Sr2SbNO3 (Cmcm)

This crystal was modelled from Sr2TaNO3 (Cmcm) by replacing Ta by Sb.

VASP relaxed the cell in HSE06, with PBE PAW potentials (N, O, Sr_sv, Sb_GW), a 520 eV cutoff, Gaussian smearing of 0.02 eV, 25% exact exchange screened at 0.2 1/Å, and energies, forces and stresses corrected to twice the k-points along each axis by r2SCAN's change. A copy was also relaxed with r2SCAN (VASP) and the machine-learned potential MACE-MPA-0.

Computing times, on virtual CPUs of a shared Intel Xeon server
Method | k-points | One run
HSE06 (VASP) | 3×3×3 | not given
r2SCAN (VASP) | 5×5×5 | not given
SCAN (VASP) | 5×5×5 | not given
TASK (GPAW) | 5×5×5 | 15 min on 8 CPUs
PBE0-1/3 (VASP) | 3×3×3 | not given
MACE-MPA-0 | n/a | under 1 s on 1 CPU
One run is the wall time to compute the 14-atom cell from scratch, at fixed geometry with those k-points, plus any analysis of its bands, orbitals and charges, which differs between methods. Semilocal runs correct the energies, forces and stresses of HSE06 (VASP) for a coarse k-mesh, and a single run's time leaves them out.

Spin-orbit coupling is left out of the properties listed below, though the crystal holds Sb. The HSE06 k-mesh is coarse, which can put its gap about 0.05 eV off.

{"space_group": "Cmcm (No. 63)", "abc_angstrom": [12.472, 5.73, 5.73], "angles": [90, 90, 90], "sites": [["N", "4b", 0, 0.5, 0], ["O", "4a", 0, 0, 0], ["O", "8g", 0.1598, 0.2214, 0.25], ["Sr", "8g", 0.3562, 0.2591, 0.25], ["Sb", "4c", 0, 0.2639, 0.25]]}

Property | HSE06 | r2SCAN | MACE-MPA-0
Band gap (eV) | 1.96 | 1.07 | n/a
Formation energy (eV/atom) | −1.845 | −2.045 | −1.897
Volume per atom (Å³) | 14.62 | 14.69 | 15.27
Bulk modulus (GPa) | n/a | n/a | 102

In HSE06 the gap is direct; the valence edge is mainly N p; the conduction edge is mainly Sb s and O p. PBE0-1/3 typically makes a semiconductor's gap 1.1 eV too wide. The hybrid PBE0-1/3 in the program VASP disagrees on the band gap, giving 3.35 eV. Local-orbital LDA in the program SIESTA disagrees on the band gap, giving 0.49 eV.

At 0 K, MACE-MPA-0 finds it unstable, with imaginary vibration at the zone centre (down to 90i cm⁻¹).